Relaxed structures from a DFT study of S on N's site in Si2CN4 (Aea2)

They can include metastable forms and reference structures, such as a clean host or a free molecule. Learned potentials proposed many of the starting structures, and made any amorphous part.

A periodic cell (C12N47SSi24, charge +1), relaxed in r2SCAN:
84
Lattice="10.9346 0 0 5.4673 -6.963 -7.2743 5.4673 6.963 -7.2743" pbc="T T T"
C 10.851 -0.234 -14.251
C 16.407 0.01 -14.326
N 13.841 -1.18 -11.87
N 19.305 -1.182 -11.924
C 13.678 0.014 -11.891
C 19.079 0.001 -11.871
N 13.502 1.207 -11.859
N 18.875 1.185 -11.783
Si 7.692 -4.164 -9.711
Si 13.154 -4.148 -9.706
Si 10.422 -2.804 -9.709
Si 15.865 -2.818 -9.724
Si 11.459 2.833 -9.719
Si 16.958 2.772 -9.742
Si 8.721 4.132 -9.704
Si 14.212 4.145 -9.712
C 10.929 0.012 -9.472
C 16.445 -0.036 -9.479
N 11.107 1.204 -9.477
N 16.619 1.151 -9.484
N 10.748 -1.179 -9.408
N 16.28 -1.227 -9.404
N 11.64 -3.779 -8.961
N 17.094 -3.789 -8.962
N 8.908 -3.197 -8.964
N 14.368 -3.175 -8.951
N 7.515 3.151 -8.958
N 12.968 3.213 -8.968
N 15.706 3.672 -8.975
N 10.24 3.789 -8.962
Si 11.49 -4.147 -7.286
Si 6.029 -3.9 -7.287
Si 8.775 -2.824 -7.294
Si 14.169 -2.758 -7.293
Si 7.717 2.771 -7.29
Si 13.127 2.844 -7.297
Si 15.895 3.919 -7.314
Si 10.401 4.16 -7.289
N 5.517 5.585 -7.182
N 13.676 -1.173 -7.053
C 8.255 -0.027 -7.059
C 13.611 0.031 -7.076
N 11.101 -5.759 -7.004
N 8.315 -1.231 -7.009
N 8.191 1.175 -7.046
N 13.539 1.232 -7.04
N 10.777 5.78 -7.036
S 4.918 -5.731 -6.535
N 7.538 -3.8 -6.54
N 13.017 -3.802 -6.535
N 10.277 -3.166 -6.539
N 15.729 -2.996 -6.531
N 6.18 3.041 -6.524
N 11.629 3.2 -6.537
N 8.884 3.798 -6.54
N 14.383 3.787 -6.541
Si 13.126 -4.146 -4.853
Si 10.408 -2.795 -4.863
Si 11.483 2.827 -4.865
Si 8.745 4.157 -4.864
Si 14.22 4.152 -4.856
Si 7.675 -4.132 -4.845
Si 4.926 -2.754 -4.814
Si 6.022 2.807 -4.823
N 10.787 -1.177 -4.597
C 10.951 0.016 -4.625
N 11.116 1.209 -4.587
C 5.447 0.029 -4.492
N 5.615 1.219 -4.461
N 5.273 -1.161 -4.441
N 6.151 -3.758 -4.124
N 11.619 -3.767 -4.119
N 3.417 -3.188 -4.11
N 8.887 -3.149 -4.118
N 7.538 3.186 -4.106
N 13.004 3.177 -4.109
N 4.814 3.829 -4.124
N 10.262 3.795 -4.118
N 2.845 -1.215 -2.172
C 2.698 -0.02 -2.186
C 8.268 0.003 -2.183
N 8.062 1.189 -2.184
N 8.496 -1.181 -2.11
N 2.528 1.173 -2.125

A periodic cell (C12N47SSi24, charge -1), relaxed in r2SCAN:
84
Lattice="10.9346 0 0 5.4673 -6.963 -7.2743 5.4673 6.963 -7.2743" pbc="T T T"
C 16.367 0.043 -14.329
N 19.359 -1.161 -11.869
C 19.061 0.006 -11.867
N 13.85 -1.166 -11.811
C 13.66 0.026 -11.849
N 13.493 1.218 -11.79
N 18.722 1.159 -11.791
Si 7.652 -4.146 -9.688
Si 13.139 -4.114 -9.683
Si 10.389 -2.794 -9.704
Si 15.874 -2.843 -9.69
Si 16.927 2.792 -9.73
Si 11.439 2.868 -9.713
Si 8.692 4.129 -9.708
Si 14.194 4.166 -9.702
N 16.291 -1.223 -9.464
C 10.904 0.038 -9.485
C 16.432 -0.03 -9.502
N 11.102 1.227 -9.455
N 16.581 1.164 -9.48
N 10.704 -1.152 -9.45
N 8.881 -3.185 -8.95
N 15.675 3.683 -8.956
N 17.078 -3.806 -8.939
N 11.624 -3.727 -8.943
N 14.351 -3.144 -8.94
N 7.486 3.158 -8.936
N 12.94 3.252 -8.949
N 10.204 3.793 -8.938
Si 11.476 -4.103 -7.272
Si 8.697 -2.856 -7.271
Si 14.187 -2.72 -7.272
Si 7.681 2.76 -7.266
Si 13.118 2.894 -7.281
Si 15.922 3.972 -7.286
Si 10.354 4.184 -7.272
Si 5.866 -4.103 -7.217
C 6.579 6.373 -7.182
N 13.586 -1.133 -7.131
C 8.269 -0.027 -7.064
C 13.55 0.069 -7.096
N 8.239 1.18 -7.064
N 5.805 5.456 -7.138
N 11.105 -5.734 -7.029
N 8.322 -1.227 -7.006
N 13.491 1.273 -7.011
N 10.699 5.817 -7.028
S 15.835 -5.739 -6.59
N 15.754 -2.795 -6.558
N 7.469 -3.802 -6.531
N 12.986 -3.733 -6.524
N 10.227 -3.174 -6.527
N 6.124 2.913 -6.512
N 11.61 3.256 -6.523
N 8.846 3.8 -6.515
N 14.378 3.823 -6.529
Si 13.113 -4.156 -4.868
Si 7.633 -4.133 -4.857
Si 10.375 -2.795 -4.856
Si 11.464 2.859 -4.854
Si 4.902 -2.756 -4.841
Si 6.003 2.77 -4.802
Si 8.717 4.171 -4.839
Si 14.211 4.17 -4.847
N 10.726 -1.157 -4.619
C 10.928 0.03 -4.646
N 11.13 1.218 -4.626
C 5.411 0.012 -4.381
N 5.168 -1.163 -4.318
N 5.641 1.195 -4.342
N 6.149 -3.7 -4.095
N 11.606 -3.739 -4.108
N 3.412 -3.241 -4.099
N 8.859 -3.146 -4.108
N 7.513 3.196 -4.09
N 12.973 3.221 -4.094
N 4.79 3.798 -4.111
N 10.23 3.786 -4.097
C 2.712 -0.009 -2.257
N 2.825 -1.211 -2.244
C 8.256 0.032 -2.167
N 2.608 1.188 -2.247
N 8.007 1.21 -2.184
N 8.49 -1.152 -2.115

A periodic cell (C12N47SSi24, atomic moments summing to 0.6 μB), relaxed in r2SCAN:
84
Lattice="10.9346 0 0 5.4673 -6.963 -7.2743 5.4673 6.963 -7.2743" pbc="T T T"
C 16.39 0.015 -14.316
N 13.841 -1.188 -11.854
N 19.337 -1.158 -11.863
C 13.666 0.004 -11.871
C 19.099 0.023 -11.862
N 13.495 1.197 -11.82
N 18.866 1.203 -11.804
Si 7.68 -4.151 -9.711
Si 13.138 -4.146 -9.694
Si 10.404 -2.805 -9.696
Si 15.871 -2.84 -9.705
Si 11.449 2.835 -9.703
Si 16.932 2.783 -9.726
Si 8.704 4.139 -9.693
Si 14.202 4.141 -9.704
C 10.924 0.014 -9.456
C 16.44 -0.043 -9.49
N 16.607 1.147 -9.503
N 10.741 -1.177 -9.409
N 16.282 -1.236 -9.416
N 11.107 1.204 -9.437
N 17.089 -3.816 -8.951
N 8.887 -3.179 -8.953
N 12.955 3.22 -8.955
N 15.682 3.673 -8.96
N 11.624 -3.773 -8.948
N 14.358 -3.176 -8.945
N 7.498 3.152 -8.95
N 10.224 3.788 -8.95
Si 5.969 -4.055 -7.26
Si 11.47 -4.135 -7.274
Si 8.727 -2.836 -7.277
Si 14.175 -2.758 -7.282
Si 7.681 2.778 -7.276
Si 13.142 2.869 -7.282
Si 15.925 4.046 -7.304
Si 10.385 4.157 -7.278
N 5.711 5.568 -7.279
C 5.943 6.765 -7.286
N 13.696 -1.155 -7.071
C 13.629 0.05 -7.072
N 11.102 -5.757 -6.996
N 8.291 -1.233 -6.98
C 8.221 -0.03 -7.045
N 8.152 1.172 -7.048
N 13.554 1.252 -7.016
N 10.742 5.786 -7.027
S 15.923 -5.867 -6.666
N 7.509 -3.825 -6.534
N 12.989 -3.768 -6.527
N 10.244 -3.171 -6.53
N 15.718 -3.018 -6.53
N 6.147 3.035 -6.514
N 11.625 3.211 -6.531
N 8.873 3.783 -6.526
N 14.38 3.836 -6.541
Si 13.116 -4.129 -4.851
Si 10.383 -2.799 -4.855
Si 11.48 2.837 -4.859
Si 8.729 4.146 -4.851
Si 14.219 4.178 -4.857
Si 7.652 -4.149 -4.844
Si 4.917 -2.775 -4.824
Si 6 2.8 -4.822
N 10.74 -1.17 -4.607
C 10.942 0.017 -4.63
N 11.146 1.205 -4.598
N 5.275 -1.176 -4.453
C 5.445 0.016 -4.488
N 5.612 1.206 -4.443
N 6.135 -3.771 -4.107
N 11.605 -3.756 -4.109
N 3.404 -3.177 -4.099
N 8.865 -3.16 -4.113
N 7.517 3.181 -4.095
N 12.991 3.214 -4.108
N 4.797 3.816 -4.106
N 10.244 3.778 -4.106
N 2.859 -1.203 -2.16
C 2.732 -0.007 -2.214
C 8.244 0.004 -2.179
N 2.619 1.194 -2.225
N 8.024 1.188 -2.172
N 8.471 -1.18 -2.128

A periodic cell (C12N47SSi24, charge +1), relaxed in r2SCAN:
84
Lattice="10.9346 0 0 5.4673 -6.963 -7.2743 5.4673 6.963 -7.2743" pbc="T T T"
C 10.93 0.054 -14.391
C 16.397 0.011 -14.268
N 14.052 1.084 -12.216
C 13.876 -0.105 -12.043
N 13.71 -1.275 -11.823
N 19.395 -1.107 -11.802
C 19.202 0.083 -11.849
N 19.035 1.281 -11.826
S 11.378 2.423 -11.509
Si 13.131 -4.204 -9.707
Si 7.651 -4.09 -9.731
Si 10.419 -2.868 -9.723
Si 15.831 -2.774 -9.737
Si 16.918 2.86 -9.716
Si 14.151 4.102 -9.708
Si 8.736 4.213 -9.688
N 10.841 -1.24 -9.497
N 16.146 -1.137 -9.507
C 16.365 0.048 -9.501
N 16.578 1.233 -9.438
Si 11.415 2.624 -9.361
C 10.95 -0.091 -9.178
N 11.611 -3.845 -8.958
N 17.078 -3.702 -8.986
N 8.893 -3.155 -8.982
N 14.317 -3.166 -8.992
N 7.498 3.245 -8.975
N 15.685 3.813 -8.97
N 12.99 3.092 -8.909
N 10.236 3.772 -8.918
N 11.068 1.068 -8.819
Si 5.969 -4.09 -7.331
Si 11.461 -4.146 -7.271
Si 8.729 -2.787 -7.319
Si 14.146 -2.76 -7.335
Si 7.642 2.833 -7.308
Si 15.874 4.2 -7.298
Si 13.181 2.854 -7.205
Si 10.376 4.171 -7.236
N 5.532 -5.702 -7.093
N 13.754 -1.137 -7.067
C 8.17 0.013 -7.089
N 7.994 1.202 -7.081
N 5.396 5.814 -7.081
N 11.154 -5.771 -6.966
N 8.342 -1.18 -7.038
C 13.688 0.066 -6.99
N 10.703 5.791 -6.953
N 13.631 1.264 -6.845
N 7.517 -3.797 -6.589
N 15.689 -3.073 -6.594
N 6.125 3.179 -6.551
N 12.968 -3.734 -6.535
N 10.223 -3.174 -6.535
N 11.624 3.203 -6.529
N 8.862 3.765 -6.526
N 14.354 3.91 -6.529
Si 7.942 -4.34 -5.026
Si 13.113 -4.085 -4.859
Si 10.38 -2.78 -4.861
Si 4.833 -2.724 -4.934
Si 5.972 2.768 -4.888
Si 11.464 2.845 -4.855
Si 8.684 4.07 -4.85
Si 14.213 4.218 -4.843
N 5.6 1.106 -4.67
N 10.662 -1.151 -4.58
C 5.591 -0.09 -4.598
C 10.903 0.032 -4.614
N 11.138 1.212 -4.587
N 5.591 -1.309 -4.471
N 11.599 -3.742 -4.118
N 8.86 -3.227 -4.116
N 3.366 -3.036 -4.123
N 7.488 3.07 -4.119
N 12.969 3.26 -4.122
N 4.776 3.739 -4.116
N 10.217 3.783 -4.124
N 8.231 -1.257 -2.185
C 8.164 -0.052 -2.193
C 2.753 0.057 -2.182
N 2.51 1.234 -2.218
N 3.007 -1.121 -2.087
N 8.088 1.151 -2.14

A periodic cell (C12N47SSi24, charge -1), relaxed in r2SCAN:
84
Lattice="10.9346 0 0 5.4673 -6.963 -7.2743 5.4673 6.963 -7.2743" pbc="T T T"
C 16.516 -0.128 -14.389
C 10.802 0.138 -14.22
C 13.722 -0.043 -11.973
N 13.512 1.138 -12.007
N 13.954 -1.24 -11.923
C 19.129 -0.016 -11.867
N 19.107 1.19 -11.872
N 19.137 -1.224 -11.805
N 10.275 -3.049 -11.316
Si 11.729 2.711 -9.816
Si 13.117 -4.201 -9.729
Si 15.886 -2.883 -9.698
Si 17.026 2.768 -9.667
Si 8.886 4.029 -9.695
Si 7.657 -4.261 -9.619
Si 10.368 -2.823 -9.607
Si 14.349 4.151 -9.638
N 16.207 -1.234 -9.469
C 16.408 -0.045 -9.467
C 11.023 -0.067 -9.359
N 11.441 1.061 -9.399
N 16.6 1.147 -9.411
N 10.595 -1.196 -9.241
N 14.358 -3.275 -8.998
N 10.385 3.556 -8.991
N 11.624 -3.807 -8.934
N 17.085 -3.815 -8.876
N 8.875 -3.311 -8.859
N 7.631 3.078 -8.948
N 13.108 3.246 -8.88
N 15.862 3.788 -8.892
Si 14.088 -2.769 -7.386
N 13.443 -1.197 -7.428
Si 11.47 -4.238 -7.266
C 13.563 -0.004 -7.266
Si 7.729 2.757 -7.253
Si 10.523 3.99 -7.325
Si 5.889 -4.021 -7.162
Si 8.682 -2.931 -7.172
Si 13.261 2.816 -7.242
Si 15.957 4.232 -7.236
N 13.678 1.184 -7.079
N 10.899 5.639 -7.134
N 11.212 -5.894 -7.045
N 8.428 -1.261 -6.987
C 8.181 -0.081 -6.983
N 5.324 5.89 -6.973
N 5.321 -5.614 -6.862
N 7.93 1.103 -6.937
N 15.62 -2.876 -6.594
N 12.983 -3.797 -6.532
N 10.216 -3.347 -6.476
N 11.732 3.085 -6.489
N 6.252 3.288 -6.499
N 9.007 3.666 -6.537
N 14.447 3.807 -6.462
N 7.403 -3.801 -6.375
Si 4.657 -2.161 -4.999
N 3.988 -0.56 -5.032
Si 13.222 -4.148 -4.86
Si 8.805 4.095 -4.871
Si 10.436 -2.949 -4.819
C 4.71 0.409 -4.849
Si 11.532 2.716 -4.823
Si 5.995 2.924 -4.839
Si 14.201 4.147 -4.783
N 10.807 -1.299 -4.652
Si 7.546 -4.137 -4.612
C 10.983 -0.108 -4.636
N 11.149 1.089 -4.571
N 5.43 1.347 -4.614
S 6.487 -1.814 -4.159
N 11.706 -3.852 -4.077
N 3.498 -3.155 -4.13
N 7.533 3.159 -4.117
N 10.303 3.69 -4.095
N 8.984 -3.318 -3.993
N 13.037 3.081 -4.038
C 8.311 -0.021 -2.183
N 7.924 1.118 -2.228
N 3.091 -1.294 -2.054
N 8.719 -1.15 -2.074
C 2.785 -0.126 -2.107
N 2.474 1.044 -2.093

A periodic cell (C12N47SSi24, charge -3), relaxed in r2SCAN:
84
Lattice="10.9346 0 0 5.4673 -6.963 -7.2743 5.4673 6.963 -7.2743" pbc="T T T"
C 10.827 0.039 -14.359
C 16.433 0.016 -14.29
N 14.251 1.129 -12.293
N 19.165 -1.216 -12.059
C 14.072 -0.05 -12.074
C 19.097 -0.013 -11.968
N 18.99 1.184 -11.851
N 13.908 -1.219 -11.824
S 11.469 2.168 -11.481
N 10.299 -2.985 -11.343
Si 13.14 -4.152 -9.684
Si 15.886 -2.883 -9.661
Si 16.976 2.791 -9.678
Si 8.796 4.146 -9.698
Si 14.197 4.093 -9.692
Si 7.75 -4.11 -9.649
Si 10.497 -2.577 -9.622
N 16.218 -1.218 -9.474
C 16.422 -0.032 -9.456
N 16.64 1.157 -9.401
Si 11.413 2.623 -9.413
N 10.773 -1.016 -9.228
N 11.619 -3.789 -8.973
N 17.162 -3.769 -8.925
N 14.418 -3.321 -8.948
N 8.941 -3.093 -8.944
N 7.555 3.182 -8.925
N 12.984 3.197 -8.928
N 15.734 3.745 -8.945
N 10.301 3.875 -8.911
C 11.356 0.022 -8.666
N 10.864 1.24 -8.745
N 13.176 -1.322 -7.909
C 12.733 -0.111 -7.856
Si 11.52 -4.112 -7.293
Si 8.767 -2.792 -7.274
Si 14.095 -2.567 -7.323
N 13.312 0.952 -7.273
Si 13.137 2.591 -7.295
Si 15.843 4.128 -7.267
Si 5.971 -4.054 -7.226
Si 7.691 2.836 -7.245
Si 10.455 4.159 -7.224
N 11.2 -5.771 -7.08
N 5.568 -5.735 -7.093
C 8.183 0.011 -6.971
N 16.073 5.807 -7.044
N 8.382 -1.178 -6.925
N 7.944 1.192 -6.925
N 10.722 5.801 -6.889
N 7.568 -3.81 -6.555
N 15.728 -2.972 -6.629
N 13.008 -3.774 -6.52
N 10.264 -3.203 -6.503
N 11.685 3.218 -6.471
N 6.198 3.275 -6.495
N 14.393 3.598 -6.499
N 8.936 3.758 -6.49
Si 4.12 -2.001 -5.292
Si 7.909 -4.359 -4.958
Si 13.175 -4.134 -4.854
Si 14.231 4.134 -4.864
Si 10.432 -2.847 -4.83
Si 11.543 2.805 -4.826
Si 5.998 2.938 -4.808
Si 8.793 4.104 -4.813
N 10.774 -1.213 -4.562
C 10.987 -0.025 -4.602
N 11.178 1.164 -4.565
C 5.5 0.123 -4.499
N 5.568 1.329 -4.519
N 5.384 -1.091 -4.447
N 11.633 -3.827 -4.084
N 3.416 -3.151 -4.08
N 8.899 -3.234 -4.097
N 7.539 3.192 -4.09
N 13.053 3.158 -4.06
N 10.303 3.736 -4.077
N 7.928 1.132 -2.26
N 8.474 -1.213 -2.188
C 8.198 -0.039 -2.246
N 2.889 -1.183 -2.141
C 2.789 0.02 -2.147
N 2.677 1.222 -2.084

A periodic cell (C12N47SSi24, charge -2, atomic moments summing to 0.5 μB), relaxed in r2SCAN:
84
Lattice="10.9346 0 0 5.4673 -6.963 -7.2743 5.4673 6.963 -7.2743" pbc="T T T"
C 16.479 -0.117 -14.369
C 10.824 0.108 -14.222
N 14.041 1.08 -12.235
C 13.984 -0.108 -12.041
N 19.102 -1.222 -11.874
C 19.149 -0.013 -11.899
N 19.187 1.193 -11.873
N 13.915 -1.304 -11.801
N 17.16 3.026 -11.357
N 10.257 -3.024 -11.332
Si 11.626 2.799 -10.05
Si 13.099 -4.204 -9.708
Si 15.889 -2.92 -9.682
Si 16.99 2.741 -9.664
Si 8.838 4.048 -9.656
Si 14.314 4.159 -9.698
Si 7.671 -4.225 -9.608
Si 10.371 -2.755 -9.618
N 16.222 -1.268 -9.486
C 16.403 -0.076 -9.457
N 11.51 1.09 -9.477
C 11.062 -0.019 -9.403
N 16.582 1.116 -9.372
N 10.585 -1.144 -9.261
N 14.366 -3.3 -8.976
N 13.03 3.304 -8.968
N 11.615 -3.774 -8.942
N 8.879 -3.255 -8.865
N 7.574 3.085 -8.93
N 10.292 3.573 -8.924
N 15.813 3.755 -8.909
N 17.097 -3.82 -8.843
Si 14.111 -2.784 -7.361
N 13.476 -1.21 -7.443
Si 11.478 -4.23 -7.283
C 13.549 -0.007 -7.32
Si 13.19 2.83 -7.341
Si 10.466 3.999 -7.305
Si 15.911 4.201 -7.256
Si 8.713 -2.908 -7.169
N 13.62 1.19 -7.177
Si 7.694 2.762 -7.242
N 11.212 -5.886 -7.098
Si 5.934 -4.035 -7.115
C 8.172 -0.073 -6.952
N 10.828 5.655 -7.036
N 5.281 5.864 -7.007
N 8.441 -1.247 -6.921
N 7.897 1.106 -6.932
N 5.409 -5.649 -6.832
N 12.988 -3.809 -6.524
N 10.252 -3.323 -6.493
N 15.639 -2.916 -6.542
N 11.701 3.094 -6.495
N 6.212 3.278 -6.494
N 8.962 3.658 -6.493
N 14.399 3.78 -6.496
N 7.466 -3.809 -6.376
N 4.01 -0.565 -5.122
Si 4.64 -2.185 -4.935
C 4.706 0.406 -4.881
Si 13.225 -4.16 -4.846
Si 10.504 -2.944 -4.837
Si 11.539 2.709 -4.832
Si 5.966 2.923 -4.83
Si 8.788 4.045 -4.831
Si 14.183 4.144 -4.816
Si 7.771 -4.341 -4.673
N 11.011 -1.331 -4.678
C 11.096 -0.13 -4.656
N 11.189 1.073 -4.582
N 5.387 1.36 -4.59
N 9.038 -3.258 -4.056
N 3.398 -3.088 -4.103
N 7.51 3.123 -4.1
N 10.291 3.633 -4.073
N 13.029 3.099 -4.034
S 6.352 -1.808 -3.894
N 8.785 -1.119 -2.162
C 8.319 -0.009 -2.199
N 7.889 1.118 -2.164
C 2.767 -0.092 -2.086
N 2.521 1.094 -2.083
N 3.007 -1.272 -2.017

A periodic cell (C12N47SSi24, atomic moments summing to 0.5 μB), relaxed in r2SCAN:
84
Lattice="10.9346 0 0 5.4673 -6.963 -7.2743 5.4673 6.963 -7.2743" pbc="T T T"
C 10.894 0.088 -14.396
C 16.456 -0.027 -14.334
N 14.228 1.098 -12.412
C 14.053 -0.075 -12.153
N 13.891 -1.232 -11.861
C 19.095 0.051 -11.871
N 19.005 1.252 -11.855
N 19.175 -1.153 -11.823
N 10.274 -3.024 -11.375
S 11.471 1.971 -11.444
Si 7.674 -4.16 -9.693
Si 13.143 -4.191 -9.733
Si 10.417 -2.82 -9.68
Si 15.87 -2.813 -9.722
Si 16.938 2.839 -9.704
Si 8.785 4.136 -9.694
Si 14.16 4.077 -9.705
N 16.175 -1.166 -9.5
C 16.37 0.023 -9.496
N 16.555 1.215 -9.439
Si 11.469 2.541 -9.408
N 10.763 -1.209 -9.321
N 11.636 -3.811 -8.965
N 17.109 -3.725 -8.955
N 8.907 -3.21 -8.953
N 14.356 -3.217 -8.993
C 10.932 -0.072 -8.992
N 7.53 3.184 -8.961
N 15.707 3.811 -8.964
N 13.019 3.071 -8.891
N 10.294 3.714 -8.938
N 11.091 1.077 -8.615
Si 11.482 -4.161 -7.284
Si 5.957 -4.054 -7.279
Si 8.729 -2.823 -7.291
Si 14.153 -2.768 -7.35
Si 7.66 2.82 -7.282
Si 10.433 4.122 -7.26
Si 15.883 4.221 -7.297
N 13.642 -1.153 -7.245
Si 13.22 2.818 -7.195
N 11.231 -5.812 -7.065
N 5.511 -5.674 -7.089
N 8.39 -1.19 -7.051
C 8.153 -0.007 -7.051
C 13.667 0.037 -7.055
N 5.337 5.849 -7.1
N 7.906 1.171 -6.995
N 10.751 5.755 -6.996
N 13.686 1.228 -6.828
N 15.678 -3.033 -6.588
N 7.501 -3.785 -6.542
N 12.979 -3.739 -6.533
N 10.23 -3.227 -6.522
N 11.675 3.182 -6.506
N 6.164 3.26 -6.534
N 8.921 3.726 -6.527
N 14.382 3.884 -6.509
Si 7.902 -4.413 -4.991
Si 13.148 -4.089 -4.857
Si 4.847 -2.521 -4.928
N 4.671 -0.829 -4.927
Si 5.993 2.934 -4.855
Si 8.772 4.095 -4.858
Si 10.373 -2.839 -4.846
Si 11.516 2.79 -4.843
Si 14.199 4.22 -4.827
C 5.14 0.261 -4.726
N 10.613 -1.192 -4.584
C 10.904 -0.02 -4.62
N 11.182 1.152 -4.599
N 5.571 1.358 -4.468
N 11.623 -3.757 -4.104
N 8.857 -3.292 -4.098
N 3.41 -3.107 -4.11
N 7.524 3.189 -4.118
N 13.028 3.167 -4.097
N 10.279 3.738 -4.11
C 8.154 -0.064 -2.253
N 8.233 -1.271 -2.217
N 8.067 1.139 -2.24
N 3.024 -1.195 -2.068
C 2.764 -0.018 -2.143
N 2.503 1.16 -2.149

A periodic cell (C12N47SSi24, charge -1), relaxed in r2SCAN:
84
Lattice="10.9346 0 0 5.4673 -6.963 -7.2743 5.4673 6.963 -7.2743" pbc="T T T"
C 16.386 0.024 -14.268
C 21.022 -0.258 -13.532
C 19.841 0.015 -12.486
N 19.521 1.256 -12.255
N 19.297 -1.085 -12.007
N 13.804 -1.209 -11.81
C 13.64 -0.016 -11.84
N 13.471 1.178 -11.803
Si 13.115 -4.167 -9.674
Si 7.685 -4.075 -9.708
Si 10.398 -2.793 -9.689
Si 15.858 -2.826 -9.692
Si 11.424 2.84 -9.684
Si 16.96 2.793 -9.679
Si 14.204 4.114 -9.656
Si 8.709 4.19 -9.681
N 16.143 -1.182 -9.469
C 10.882 0.032 -9.458
N 10.811 -1.171 -9.411
C 16.385 -0.005 -9.435
N 10.959 1.236 -9.436
N 16.603 1.177 -9.324
N 11.61 -3.768 -8.93
N 17.118 -3.716 -8.921
N 14.36 -3.228 -8.928
N 8.893 -3.136 -8.911
N 12.956 3.141 -8.943
N 7.524 3.184 -8.921
N 15.73 3.77 -8.911
N 10.238 3.851 -8.929
S 16.295 -6.121 -7.507
Si 5.969 -4.102 -7.25
Si 11.468 -4.119 -7.251
Si 14.202 -2.839 -7.256
Si 13.038 2.733 -7.271
Si 7.676 2.803 -7.253
Si 8.725 -2.824 -7.23
Si 15.81 4.003 -7.193
Si 10.372 4.177 -7.243
C 13.548 -0.065 -7.083
N 13.139 1.065 -7.102
N 11.101 -5.749 -6.99
N 13.94 -1.198 -7.015
C 8.213 -0.013 -6.999
N 8.134 1.189 -7.016
N 8.292 -1.216 -6.916
N 10.721 5.799 -6.946
N 7.508 -3.824 -6.497
N 12.958 -3.736 -6.51
N 10.243 -3.17 -6.488
N 15.72 -3.132 -6.486
N 6.157 3.091 -6.496
N 11.563 3.183 -6.505
N 14.312 3.53 -6.502
N 8.857 3.805 -6.5
N 4.963 5.528 -6.508
Si 13.261 -4.275 -4.874
Si 14.195 4.25 -4.901
Si 7.67 -4.152 -4.811
Si 10.46 -2.865 -4.806
Si 4.922 -2.807 -4.808
Si 5.97 2.813 -4.804
Si 11.475 2.828 -4.823
Si 8.709 4.129 -4.821
C 5.45 0.002 -4.551
C 11.013 -0.03 -4.567
N 11.178 1.167 -4.551
N 5.325 -1.195 -4.515
N 10.852 -1.23 -4.53
N 5.579 1.198 -4.519
N 11.672 -3.9 -4.097
N 6.154 -3.773 -4.079
N 8.915 -3.201 -4.064
N 3.407 -3.143 -4.068
N 7.497 3.161 -4.074
N 12.964 3.275 -4.088
N 10.217 3.749 -4.08
N 4.759 3.79 -4.074
C 8.15 -0.038 -2.169
C 2.731 0.051 -2.202
N 7.925 1.144 -2.194
N 2.626 1.252 -2.235
N 2.841 -1.15 -2.118
N 8.358 -1.225 -2.093
